Mn2STe (Pm)

The starting structure is that of CdTe (F-43m), with Cd replaced by Mn and half of the Te replaced by S in one ordered arrangement.

The geometry is from PBEsol (Quantum ESPRESSO, 40 Ry cutoff) under symmetry constraints. Single-point runs followed with the hybrid HSE06 (VASP) and r2SCAN+rVV10 (VASP).

Computing times, on virtual CPUs of a shared server
Method | k-points | One run
PBEsol (Quantum ESPRESSO) | 6×4×4 | 3.1 min on 8 CPUs
r2SCAN+rVV10 (VASP) | 6×4×4 | not given
HSE06 (VASP) | 4×2×2 | not given
One run is the wall time to compute the 8-atom cell from scratch, at fixed geometry with those k-points, plus any analysis of its bands, orbitals and charges, which differs between methods.

To within 0.02 Å, the relaxed crystal has the higher symmetry Cm. In a test of crystals so near a higher symmetry, about one in twenty had stopped over 1 meV per atom short of its minimum. Spin-orbit coupling is left out of the properties listed below, though the crystal holds Te. The formation energy's elemental references include antiferromagnetic fcc Mn and the S8 molecule. Bulk Mn2STe was computed with one antiparallel order, which can lower its symmetry. At its relaxed geometry under PBEsol, the parallel order ends about 375 meV per magnetic atom higher, and no other order was tried.

The crystal is monoclinic (Pm). Its primitive cell in POSCAR format:
Mn2STe
1.0
0 4.0403 0
-6.8745 0 0.0793
-1.5613 0 6.3009
S Mn Te
2 4 2
Direct
0 0.1599 0.5939
0.5 0.6598 0.5939
0 0.9867 0.9412
0.5 0.001 0.5752
0.5 0.4864 0.9412
0 0.5011 0.5748
0.5 0.1024 0.14
0 0.6026 0.1397

Property | Method and value
Band gap (eV) | PBEsol gives 0.22, HSE06 gives 1.22, r2SCAN+rVV10 gives 0.52
Formation energy (eV/atom) | PBEsol gives −0.265
Volume per atom (Å³) | PBEsol gives 21.81
Harmonic-mean electron mass (m_e) | r2SCAN+rVV10 gives 1.282
Harmonic-mean hole mass (m_e) | r2SCAN+rVV10 gives 0.89

Local-orbital PBE in the program CP2K disagrees on the formation energy, giving −0.574 eV/atom.

The machine-learned potential PET-OMat-S relaxes the crystal into a higher symmetry, or very nearly so.